NiPt3Cu12 (Im-3m)

NiPt3Cu12 was modelled from PtCu3 (Pm-3m) by replacing 25% of the Pt by Ni in an ordered pattern.

VASP relaxed the cell in r2SCAN, with PBE PAW potentials (Ni, Cu, Pt), a 500 eV cutoff, Gaussian smearing of 0.1 eV. A copy was also relaxed with the machine-learned potential PET-OMat-S.

Computing times, on virtual CPUs of a shared Intel Xeon server
Method | k-points | One run
r2SCAN (VASP) | 6×6×6 | not given
r2SCAN (GPAW) | 6×6×6 | 4.3 min on 8 CPUs
PET-OMat-S | n/a | under 1 s on 1 CPU
PBEsol+DMFT (w2dynamics) | 8×8×8 | not given
One run is the wall time to compute the 16-atom cell from scratch, at fixed geometry with those k-points, plus any analysis of its bands, orbitals and charges, which differs between methods. DMFT's k-points and times are for primitive cells, which can have fewer atoms, and one run covers its bands and all the iterations of its loop.

The properties listed below are for a state with no moment on Ni. The density of states is a broadened average over interpolated bands, and can be 20% or more from the value at the Fermi level itself.

data_NiPt3Cu12
_symmetry_space_group_name_H-M 'Im-3m'
_symmetry_Int_Tables_number 229
_cell_length_a 7.313
_cell_length_b 7.313
_cell_length_c 7.313
_cell_angle_alpha 90
_cell_angle_beta 90
_cell_angle_gamma 90
loop_
_atom_site_label
_atom_site_fract_x
_atom_site_fract_y
_atom_site_fract_z
Cu1 0 0.246 0.246
Ni1 0 0 0
Pt1 0 0 0.5

Formation energy (eV/atom): r2SCAN gives −0.109, PET-OMat-S gives −0.101
Volume per atom (Å³): r2SCAN gives 12.22, PET-OMat-S gives 12.54
Bulk modulus (GPa): PET-OMat-S gives 163
Density of states within 0.4 eV of E_F (states/eV per atom): r2SCAN gives 0.52

It has no band gap in r2SCAN. Dynamical mean-field theory (PBEsol+DMFT in w2dynamics; U = 8.5 eV and J = 0.93 eV on Ni d) describes the paramagnet at 600 K. Such results depend on U and J. The paramagnet is a Fermi liquid. It has a mass enhancement of 1.2 and no large unscreened d moment.

At 0 K, PET-OMat-S finds no imaginary vibration at the zone centre. Its r2SCAN energy of mixing from PtCu3 and NiCu3 in the Pm-3m structure is +6 meV/atom.